Relaxed structures: HfZrGe2O8

Biaxial strain was applied to HfZrGe2O8 in the (001) plane. Positive strain is tensile. The atoms and the rest of the lattice relaxed, so that the only stress is the imposed one.

HfZrGe2O8 (I-4m2), -1.5% biaxial strain in the (001) plane, relaxed in PBEsol (VASP):
{"group": "I-4m2", "cell": {"a": 6.577, "c": 6.317}, "sites": [["Ge", "2b", 0, 0, 0.5], ["Ge", "2d", 0, 0.5, 0.75], ["Hf", "2c", 0, 0.5, 0.25], ["O", "8i", 0, 0.189, 0.3062], ["O", "8i", 0, 0.3132, 0.9459], ["Zr", "2a", 0, 0, 0]]}

HfZrGe2O8 (I-4m2), -3% biaxial strain in the (001) plane, relaxed in PBEsol (VASP):
{"group": "I-4m2", "cell": {"a": 6.477, "c": 6.388}, "sites": [["Ge", "2b", 0, 0, 0.5], ["Ge", "2d", 0, 0.5, 0.75], ["Hf", "2c", 0, 0.5, 0.25], ["O", "8i", 0, 0.1893, 0.307], ["O", "8i", 0, 0.3129, 0.945], ["Zr", "2a", 0, 0, 0]]}

HfZrGe2O8 (I-4m2), -4.5% biaxial strain in the (001) plane, relaxed in PBEsol (VASP):
{"group": "I-4m2", "cell": {"a": 6.377, "c": 6.47}, "sites": [["Ge", "2b", 0, 0, 0.5], ["Ge", "2d", 0, 0.5, 0.75], ["Hf", "2c", 0, 0.5, 0.25], ["O", "8i", 0, 0.1894, 0.308], ["O", "8i", 0, 0.3127, 0.9439], ["Zr", "2a", 0, 0, 0]]}

HfZrGe2O8 (I-4m2), -4.5% biaxial strain in the (001) plane, other dimensions held, relaxed in PBEsol (VASP):
{"group": "I-4m2", "cell": {"a": 6.377, "c": 6.253}, "sites": [["Ge", "2b", 0, 0, 0.5], ["Ge", "2d", 0, 0.5, 0.75], ["Hf", "2c", 0, 0.5, 0.25], ["O", "8i", 0, 0.1894, 0.3058], ["O", "8i", 0, 0.3127, 0.9462], ["Zr", "2a", 0, 0, 0]]}
